Relaxed structures: RuIrSi4

Films of RuIrSi4 with (11-20) faces were cut to different thicknesses. Each has the bulk's composition, and bare surfaces. The in-plane lattice was held at the bulk's, and all atoms relaxed.

The (11-20) surface of RuIrSi4 (R-3m), 7.6 Å film, relaxed in PBEsol (VASP):
24
Lattice="7.4104 -0.0009 0 -1.9763 6.3281 0 0 0 18.7367" pbc="T T F"
Si 4.16 2.33 6.308
Si 1.274 3.997 6.308
Ir -0.988 3.164 6.387
Si 6.026 0.8 6.716
Si -0.591 5.527 6.716
Ru 3.705 0 6.762
Ru 2.717 3.164 8.106
Si 0.325 2.437 8.236
Si 5.109 3.89 8.236
Ir 0 0 8.548
Si 2.448 0.748 8.614
Si 2.986 5.58 8.614
Si 3.974 2.416 10.123
Si 1.46 3.912 10.123
Ir -0.988 3.164 10.189
Si 6.098 0.726 10.501
Si -0.663 5.601 10.501
Ru 3.705 0 10.631
Si 0.397 2.363 12.02
Ru 2.717 3.164 11.975
Si 5.037 3.964 12.02
Ir 0 0 12.35
Si 2.263 0.833 12.428
Si 3.172 5.494 12.428
